Computed properties of Sn3Ge2 (R3m)

The starting structure is that of Sn (Fd-3m), with 2/5 of the Sn replaced by Ge in one ordered arrangement.

VASP relaxed the cell in r2SCAN, with PBE PAW potentials (Ge_d, Sn_d), a 500 eV cutoff, Gaussian smearing of 0.02 eV. A copy was also relaxed with the machine-learned potential PET-OMAD-S.

Computing times, on virtual CPUs of a shared AMD EPYC server
Method | k-points | One run
r2SCAN (VASP) | 6×6×6 | 3.3 min on 8 CPUs
HSE06 (VASP) | 4×4×4 | 46 min on 16 CPUs
PET-OMAD-S | n/a | under 1 s on 1 CPU
One run is the wall time to compute the 10-atom cell from scratch, at fixed geometry with those k-points, plus any analysis of its bands, orbitals and charges, which differs between methods.

Method | Formation energy (eV/atom) | Volume per atom (Å³) | Bulk modulus (GPa)
r2SCAN | 0.047 | 30.13 | n/a
PET-OMAD-S | 0.037 | 29.77 | 46

It has no band gap in r2SCAN.

At 0 K, PET-OMAD-S finds no imaginary vibration in a supercell of 40 atoms. In r2SCAN it is unstable against its elements.

The crystal is trigonal (R3m). Its primitive cell in extended XYZ format, in Å:
10
Lattice="2.204 3.8174 0 -2.204 3.8174 0 0 -2.545 17.9035" pbc="T T T"
Ge 0 0 16.265
Ge 0 2.545 8.852
Ge 0 0 5.36
Ge 0 2.545 0.832
Sn 0 5.09 15.431
Sn 0 5.09 12.598
Sn 0 2.545 11.497
Sn 0 0 8.019
Sn 0 5.09 4.519
Sn 0 5.09 1.668